Relaxed structures: Mn4GaAlB4

In Mn4GaAlB4, every B atom was replaced by C or P. Each began in the structure of Mn4GaAlB4, and the atoms and the lattice relaxed within its symmetry.

Mn4GaAlC4 (C2/m), held on the lattice of Mn4GaAlB4, spin-polarized, relaxed in PBE (VASP):
{"group": "C2/m", "cell": {"a": 5.79, "b": 5.673, "c": 5.761, "beta": 104.55}, "sites": [["Al", "2a", 0, 0, 0], ["C", "4i", 0.1154, 0.5, 0.4636], ["C", "4i", 0.1394, 0, 0.3607], ["Ga", "2b", 0, 0.5, 0], ["Mn", "8j", 0.1784, 0.209, 0.6961]]}
